Relaxed structures: Sn3SiO8

In Sn3SiO8, every Sn atom was replaced by Ge or Zr. Each began in the structure of Sn3SiO8, and the atoms and the lattice relaxed within its symmetry.

Zr3SiO8 (P2/m), unstable to distortion according to a learned potential, relaxed in r2SCAN (VASP):
{"group": "P2/m", "cell": {"a": 4.678, "b": 3.155, "c": 9.441, "beta": 91.6}, "sites": [["O", "2m", 0.2599, 0, 0.1304], ["O", "2m", 0.3141, 0, 0.6668], ["O", "2n", 0.1815, 0.5, 0.9158], ["O", "2n", 0.1992, 0.5, 0.3992], ["Si", "1a", 0, 0, 0], ["Zr", "1c", 0, 0, 0.5], ["Zr", "2n", 0.4926, 0.5, 0.2297]]}

Zr3SiO8 (P2/m), unstable to distortion according to a learned potential, relaxed in PBEsol (GPAW):
{"group": "P2/m", "cell": {"a": 4.669, "b": 3.133, "c": 9.41, "beta": 91.44}, "sites": [["O", "2m", 0.2645, 0, 0.1317], ["O", "2m", 0.3124, 0, 0.6662], ["O", "2n", 0.181, 0.5, 0.9146], ["O", "2n", 0.2003, 0.5, 0.3999], ["Si", "1a", 0, 0, 0], ["Zr", "1c", 0, 0, 0.5], ["Zr", "2n", 0.4941, 0.5, 0.2312]]}

Zr3SiO8 (P2/m), held on the lattice of Sn3SiO8, relaxed in r2SCAN (VASP):
{"group": "P2/m", "cell": {"a": 4.597, "b": 3.093, "c": 9.292, "beta": 91.13}, "sites": [["O", "2m", 0.2477, 0, 0.1367], ["O", "2m", 0.3012, 0, 0.6707], ["O", "2n", 0.1901, 0.5, 0.9214], ["O", "2n", 0.2138, 0.5, 0.4041], ["Si", "1a", 0, 0, 0], ["Zr", "1c", 0, 0, 0.5], ["Zr", "2n", 0.4915, 0.5, 0.2296]]}

Zr3SiO8 (P2/m), held on the lattice of Sn3SiO8, relaxed in PBEsol (GPAW):
{"group": "P2/m", "cell": {"a": 4.603, "b": 3.093, "c": 9.298, "beta": 91.02}, "sites": [["O", "2m", 0.2597, 0, 0.1344], ["O", "2m", 0.3036, 0, 0.6684], ["O", "2n", 0.184, 0.5, 0.9169], ["O", "2n", 0.2094, 0.5, 0.4027], ["Si", "1a", 0, 0, 0], ["Zr", "1c", 0, 0, 0.5], ["Zr", "2n", 0.4938, 0.5, 0.2312]]}
